Hexagonal ZrAgAl from first principles

The starting structure is a calculated one from the Alexandria database (agm003161651).

Method
We optimised the atoms and lattice with plane-wave r2SCAN in our DFT code, keeping the symmetry. For comparison we relaxed it with PBEsol (our DFT code).

Computing times, on virtual CPUs of a shared Intel Xeon server
Method | k-points | One run
r2SCAN (our DFT code) | 9×9×12 | 45 s on 1 CPU
r2SCAN (VASP) | 9×9×12 | not given
PBEsol (our DFT code) | 9×9×12 | 22 s on 1 CPU
TPSS (VASP) | 9×9×12 | not given
r2SCAN-L (VASP) | 9×9×12 | not given
HSE06 (our DFT code) | 7×7×10 | 70 s on 2 CPUs
RPA@r2SCAN (VASP) | n/a | not given
One run is the wall time to compute the 3-atom cell from scratch, at fixed geometry with those k-points, plus any analysis of its bands, orbitals and charges, which differs between methods. The RPA's time for a cell covers about twenty starts of its program, on the primitive cell and several k-meshes, which count as one run.

The plasma energy is the unscreened one, from the bands' slopes on the Fermi surface, which was sampled on a fine grid of its own, and not on the k-mesh. It is not the plasmon's energy, which is shifted by transitions between bands. Among metals that have been measured, Drude fits to optical data mostly come within 10% of such values for simple and noble metals. They are up to about 40% lower for transition metals and their compounds, and lower still for strongly correlated ones. The mean over directions is a root mean square, and can be far from the value in any one direction: here the values in the basal plane and along c differ by a factor of up to 1.5. The product ρλ of resistivity and mean free path follows from the Fermi surface alone, which was sampled on a fine grid of its own, and not on the k-mesh. It assumes one mean free path λ for all electrons, and gives neither ρ nor λ by itself. The smaller it is, the less resistivity a thin film's or wire's surfaces add. As a guide to real films it is rough: among metals that have been measured, fits to resistivity against thickness match it for some, and are larger for most, at times tenfold. The mean over directions is a harmonic one, and can be far from the value in any one direction: here the values in the basal plane and along c differ by a factor of up to 1.8.

Structure
data_ZrAgAl
_symmetry_space_group_name_H-M 'P-6m2'
_symmetry_Int_Tables_number 187
_cell_length_a 4.506
_cell_length_b 4.506
_cell_length_c 3.18
_cell_angle_alpha 90
_cell_angle_beta 90
_cell_angle_gamma 120
loop_
_atom_site_label
_atom_site_fract_x
_atom_site_fract_y
_atom_site_fract_z
Al1 0.6667 0.3333 0.5
Zr1 0 0 0
Ag1 0.3333 0.6667 0.5

Properties
Property | r2SCAN | PBEsol
Formation energy (eV/atom) | −0.327 | −0.336
Volume per atom (Å³) | 18.63 | 18.18
Drude plasma energy (mean over directions), in eV | 3.83 | 3.76
Resistivity times mean free path, ρλ (mean over directions), in 10⁻¹⁶ Ω m² | 15.3 | 14.3

It has no band gap in r2SCAN, and the states at the Fermi level are mainly Zr d. It has none in HSE06 either.

Stability
At 0 K, PBEsol finds an imaginary vibration in a supercell of 108 atoms, which may only come from too few k-points. The RPA's numerical error is about 5 meV per atom in a crystal with a clear gap and 15 in one without, or at times three times that, so it doesn't resolve smaller differences. In RPA@r2SCAN (VASP), at the r2SCAN geometry, this crystal's formation energy from the elements is −0.301 eV/atom.